Relaxed structures: Ti2Ge

Films of Ti2Ge were cut with (10-10) or (11-20) faces. Each has the bulk's composition, and bare surfaces. The in-plane lattice was held at the bulk's, and all atoms relaxed.

Ti2Ge (P63/mmc), relaxed in r2SCAN:
{"group": "P6_3/mmc", "cell": {"a": 4.492, "c": 5.345}, "sites": [["Ge", "2d", "1/3", "2/3", 0.75], ["Ti", "2a", 0, 0, 0], ["Ti", "2c", "1/3", "2/3", 0.25]]}

Ti2Ge (P63/mmc), relaxed in PBEsol:
{"group": "P6_3/mmc", "cell": {"a": 4.459, "c": 5.297}, "sites": [["Ge", "2d", "1/3", "2/3", 0.75], ["Ti", "2a", 0, 0, 0], ["Ti", "2c", "1/3", "2/3", 0.25]]}

Ti2Ge (P63/mmc), relaxed in r2SCAN+D3(BJ)+SOC:
{"group": "P6_3/mmc", "cell": {"a": 4.463, "c": 5.306}, "sites": [["Ge", "2d", "1/3", "2/3", 0.75], ["Ti", "2a", 0, 0, 0], ["Ti", "2c", "1/3", "2/3", 0.25]]}

The (10-10) surface of Ti2Ge (P63/mmc), 11.6 Å film, relaxed in r2SCAN:
18
Lattice="4.4918 0 0 0 5.3454 0 0 0 23.2986" pbc="T T F"
Ge 0 4.009 6.403
Ti 0 1.336 6.472
Ti 2.246 0.032 7.765
Ti 2.246 2.641 7.765
Ge 0 1.336 9.02
Ti 0 4.009 9.038
Ge 2.246 4.009 10.349
Ti 2.246 1.336 10.358
Ti 0 0 11.649
Ti 0 2.673 11.649
Ge 2.246 1.336 12.95
Ti 2.246 4.009 12.94
Ti 0 1.336 14.26
Ge 0 4.009 14.278
Ti 2.246 2.704 15.534
Ti 2.246 5.314 15.534
Ti 0 4.009 16.827
Ge 0 1.336 16.895

The (10-10) surface of Ti2Ge (P63/mmc), 11.6 Å film, relaxed in PBEsol:
18
Lattice="4.4592 0 0 0 5.2973 0 0 0 23.2986" pbc="T T F"
Ge 0 3.973 6.442
Ti 0 1.324 6.528
Ti 2.23 0.022 7.782
Ti 2.23 2.627 7.782
Ge 0 1.324 9.049
Ti 0 3.973 9.057
Ti 2.23 1.324 10.374
Ge 2.23 3.973 10.355
Ti 0 0 11.649
Ti 0 2.649 11.649
Ge 2.23 1.324 12.943
Ti 2.23 3.973 12.925
Ti 0 1.324 14.242
Ge 0 3.973 14.249
Ti 2.23 2.67 15.517
Ti 2.23 5.276 15.517
Ti 0 3.973 16.771
Ge 0 1.324 16.857

The (10-10) surface of Ti2Ge (P63/mmc), 11.6 Å film, relaxed in r2SCAN+D3(BJ)+SOC:
18
Lattice="4.4628 0 0 0 5.3066 0 0 0 23.2986" pbc="T T F"
Ge 0 3.98 6.412
Ti 0 1.327 6.488
Ti 2.231 0.027 7.775
Ti 2.231 2.626 7.775
Ge 0 1.327 9.031
Ti 0 3.98 9.048
Ti 2.231 1.327 10.365
Ge 2.231 3.98 10.356
Ti 0 0 11.649
Ti 0 2.653 11.649
Ge 2.231 1.327 12.943
Ti 2.231 3.98 12.934
Ti 0 1.327 14.251
Ge 0 3.98 14.268
Ti 2.231 2.68 15.524
Ti 2.231 5.279 15.524
Ti 0 3.98 16.811
Ge 0 1.327 16.886

The (11-20) surface of Ti2Ge (P63/mmc), 13.4 Å film, relaxed in r2SCAN:
36
Lattice="5.3454 0 0 0 7.7801 0 0 0 24.1486" pbc="T T F"
Ge 1.336 1.476 6.254
Ge 4.009 6.304 6.254
Ti 4.009 1.157 6.48
Ti 1.336 6.623 6.48
Ti 0 3.89 6.596
Ti 2.673 3.89 6.596
Ti 0 0 8.643
Ti 2.673 0 8.643
Ti 1.336 2.59 8.708
Ge 4.009 2.564 8.679
Ge 1.336 5.216 8.679
Ti 4.009 5.19 8.708
Ge 1.336 1.293 10.947
Ge 4.009 6.487 10.947
Ti 4.009 1.299 10.956
Ti 0 3.89 10.977
Ti 2.673 3.89 10.977
Ti 1.336 6.481 10.956
Ti 0 0 13.171
Ti 2.673 0 13.171
Ti 1.336 2.591 13.192
Ge 4.009 2.597 13.201
Ge 1.336 5.183 13.201
Ti 4.009 5.189 13.192
Ti 4.009 1.3 15.441
Ti 1.336 6.48 15.441
Ge 1.336 1.326 15.469
Ti 0 3.89 15.505
Ti 2.673 3.89 15.505
Ge 4.009 6.454 15.469
Ti 0 0 17.553
Ti 2.673 0 17.553
Ti 1.336 2.733 17.668
Ti 4.009 5.047 17.668
Ge 4.009 2.414 17.895
Ge 1.336 5.366 17.895

The (11-20) surface of Ti2Ge (P63/mmc), 13.4 Å film, relaxed in PBEsol:
36
Lattice="5.2973 0 0 0 7.7236 0 0 0 24.1486" pbc="T T F"
Ge 1.324 1.464 6.291
Ge 3.973 6.26 6.291
Ti 3.973 1.15 6.537
Ti 1.324 6.574 6.537
Ti 0 3.862 6.631
Ti 2.649 3.862 6.631
Ti 0 0 8.672
Ti 2.649 0 8.672
Ti 1.324 2.564 8.724
Ge 3.973 2.551 8.71
Ge 1.324 5.172 8.71
Ti 3.973 5.16 8.724
Ge 1.324 1.286 10.955
Ti 3.973 1.287 10.965
Ti 0 3.862 10.979
Ti 2.649 3.862 10.979
Ti 1.324 6.436 10.965
Ge 3.973 6.438 10.955
Ti 0 0 13.17
Ti 2.649 0 13.17
Ti 1.324 2.574 13.183
Ge 3.973 2.576 13.193
Ge 1.324 5.148 13.193
Ti 3.973 5.149 13.183
Ge 1.324 1.311 15.439
Ti 3.973 1.298 15.425
Ti 1.324 6.426 15.425
Ge 3.973 6.413 15.439
Ti 0 3.862 15.476
Ti 2.649 3.862 15.476
Ti 0 0 17.518
Ti 2.649 0 17.518
Ti 1.324 2.712 17.612
Ti 3.973 5.011 17.612
Ge 3.973 2.398 17.858
Ge 1.324 5.326 17.858

The (11-20) surface of Ti2Ge (P63/mmc), 13.4 Å film, relaxed in r2SCAN+D3(BJ)+SOC:
36
Lattice="5.3066 0 0 0 7.7298 0 0 0 24.1486" pbc="T T F"
Ge 1.327 1.467 6.266
Ge 3.98 6.263 6.266
Ti 3.98 1.15 6.502
Ti 1.327 6.579 6.502
Ti 0 3.865 6.61
Ti 2.653 3.865 6.61
Ti 0 0 8.664
Ti 2.653 0 8.664
Ge 3.98 2.548 8.697
Ti 1.327 2.569 8.719
Ge 1.327 5.182 8.697
Ti 3.98 5.16 8.719
Ge 1.327 1.287 10.952
Ti 3.98 1.29 10.963
Ti 0 3.865 10.981
Ti 2.653 3.865 10.981
Ti 1.327 6.44 10.963
Ge 3.98 6.443 10.952
Ti 0 0 13.167
Ti 2.653 0 13.167
Ti 1.327 2.575 13.186
Ge 3.98 2.578 13.196
Ge 1.327 5.152 13.196
Ti 3.98 5.155 13.186
Ti 3.98 1.296 15.429
Ti 1.327 6.434 15.429
Ge 1.327 1.317 15.451
Ti 0 3.865 15.485
Ti 2.653 3.865 15.485
Ge 3.98 6.413 15.451
Ti 0 0 17.539
Ti 2.653 0 17.539
Ti 1.327 2.714 17.647
Ti 3.98 5.015 17.647
Ge 3.98 2.398 17.882
Ge 1.327 5.332 17.882
